Relaxed structures: Ga3AlN3P

In Ga3AlN3P, every P atom was replaced by As or Sb. Each began in the structure of Ga3AlN3P, and the atoms and the lattice relaxed within its symmetry.

Ga3AlN3As (P3m1), relaxed in PBE (VASP):
{"group": "P3m1", "cell": {"a": 3.381, "c": 11.438}, "sites": [["Al", "1a", 0, 0, 0.7954], ["As", "1c", "2/3", "1/3", 0.6816], ["Ga", "1a", 0, 0, 0.2383], ["Ga", "1c", "2/3", "1/3", 0.0135], ["Ga", "1c", "2/3", "1/3", 0.4626], ["N", "1a", 0, 0, 0.4123], ["N", "1a", 0, 0, 0.9601], ["N", "1c", "2/3", "1/3", 0.1861]]}
